Relaxed structures: SrRh2S6

In SrRh2S6, every Sr atom was replaced by Ca or Ba. Each began in the structure of SrRh2S6, and the atoms and the lattice relaxed within its symmetry.

SrRh2S6 (P-31m), unstable to distortion according to a learned potential, relaxed in r2SCAN:
{"group": "P-31m", "cell": {"a": 6.676, "c": 4.665}, "sites": [["Rh", "2d", "1/3", "2/3", 0.5], ["S", "6k", 0, 0.4124, 0.2157], ["Sr", "1a", 0, 0, 0]]}

SrRh2S6 (P-31m), unstable to distortion according to a learned potential, relaxed in r2SCAN+SOC:
{"group": "P-31m", "cell": {"a": 6.678, "c": 4.664}, "sites": [["Rh", "2d", "1/3", "2/3", 0.5], ["S", "6k", 0, 0.4123, 0.2156], ["Sr", "1a", 0, 0, 0]]}

CaRh2S6 (P-31m), unstable to distortion according to a learned potential, relaxed in PBEsol:
{"group": "P-31m", "cell": {"a": 6.447, "c": 4.629}, "sites": [["Ca", "1a", 0, 0, 0], ["Rh", "2d", "1/3", "2/3", 0.5], ["S", "6k", 0, 0.3977, 0.2207]]}

CaRh2S6 (P-31m), unstable to distortion according to a learned potential, relaxed in r2SCAN+SOC:
{"group": "P-31m", "cell": {"a": 6.449, "c": 4.811}, "sites": [["Ca", "1a", 0, 0, 0], ["Rh", "2d", "1/3", "2/3", 0.5], ["S", "6k", 0, 0.3922, 0.2311]]}

CaRh2S6 (P-31m), unstable to distortion according to a learned potential, relaxed in HSE06:
{"group": "P-31m", "cell": {"a": 6.52, "c": 4.607}, "sites": [["Ca", "1a", 0, 0, 0], ["Rh", "2d", "1/3", "2/3", 0.5], ["S", "6k", 0, 0.4047, 0.2129]]}

BaRh2S6 (P-31m), unstable to distortion according to a learned potential, relaxed in PBEsol:
{"group": "P-31m", "cell": {"a": 6.769, "c": 4.6}, "sites": [["Ba", "1a", 0, 0, 0], ["Rh", "2d", "1/3", "2/3", 0.5], ["S", "6k", 0, 0.4252, 0.2161]]}

BaRh2S6 (P-31m), unstable to distortion according to a learned potential, relaxed in r2SCAN+SOC:
{"group": "P-31m", "cell": {"a": 6.846, "c": 4.651}, "sites": [["Ba", "1a", 0, 0, 0], ["Rh", "2d", "1/3", "2/3", 0.5], ["S", "6k", 0, 0.426, 0.2135]]}

BaRh2S6 (P-31m), unstable to distortion according to a learned potential, relaxed in HSE06:
{"group": "P-31m", "cell": {"a": 6.843, "c": 4.584}, "sites": [["Ba", "1a", 0, 0, 0], ["Rh", "2d", "1/3", "2/3", 0.5], ["S", "6k", 0, 0.4259, 0.2119]]}
